Crystal record: Sr4Si3O10 (I4/mmm)

This crystal was modelled from Sr4Sn3O10 (I4/mmm) by replacing Sn by Si.

VASP relaxed the cell in HSE06, with PBE PAW potentials (O, Si, Sr_sv), a 520 eV cutoff, Gaussian smearing of 0.1 eV, 25% exact exchange screened at 0.2 1/Å, and energies, forces and stresses corrected to twice the k-points along each axis by r2SCAN's change. A copy was also relaxed with r2SCAN (VASP) and the machine-learned potential SevenNet-0.

Computing times, on virtual CPUs of a shared Intel Xeon server
Method | k-points | One run
HSE06 (VASP) | 3×3×3 | 13 min on 16 CPUs
r2SCAN (VASP) | 5×5×5 | 5.5 min on 1 CPU
TPSS (VASP) | 5×5×5 | 6.8 min on 1 CPU
mTASK (VASP) | 5×5×5 | 4.2 min on 1 CPU
SevenNet-0 | n/a | under 1 s on 1 CPU
One run is the wall time to compute the 17-atom cell from scratch, at fixed geometry with those k-points, plus any analysis of its bands, orbitals and charges, which differs between methods. Semilocal runs correct the energies, forces and stresses of HSE06 (VASP) for a coarse k-mesh, and a single run's time leaves them out.

The HSE06 k-mesh is coarse, which can put its gap about 0.1 eV off.

The crystal is tetragonal (I4/mmm). Its primitive cell in extended XYZ format, in Å:
17
Lattice="0 -3.6724 0 0 0 -3.6724 13.432 -1.8362 1.8362" pbc="T T T"
O 0 -1.836 0
O 0 0 -1.836
O 11.614 -1.836 -1.836
O 1.818 -3.672 0
O 7.993 -1.836 -1.836
O 5.439 -3.672 0
O 9.795 -3.672 -1.836
O 3.637 -1.836 0
O 9.795 -1.836 0
O 3.637 -3.672 -1.836
Sr 5.41 -1.836 -1.836
Sr 8.022 -3.672 0
Sr 1.812 -1.836 -1.836
Sr 11.62 -3.672 0
Si 0 0 0
Si 9.781 -1.836 -1.836
Si 3.651 -3.672 0

Si has 6 O at 1.79 to 1.84 Å.

At 0 K, SevenNet-0 finds no imaginary vibration in a supercell of 68 atoms.

Property | HSE06 | r2SCAN | SevenNet-0
Band gap (eV) | 5.26 | 4.17 | n/a
Formation energy (eV/atom) | −2.885 | −3.055 | −2.770
Volume per atom (Å³) | 10.66 | 10.73 | 11.00
Bulk modulus (GPa) | n/a | n/a | 152
Harmonic-mean electron mass (m_e) | n/a | 0.446 | n/a
Harmonic-mean hole mass (m_e) | n/a | 1.13 | n/a

In HSE06 the gap is indirect; the conduction edge is mainly Si s and O s.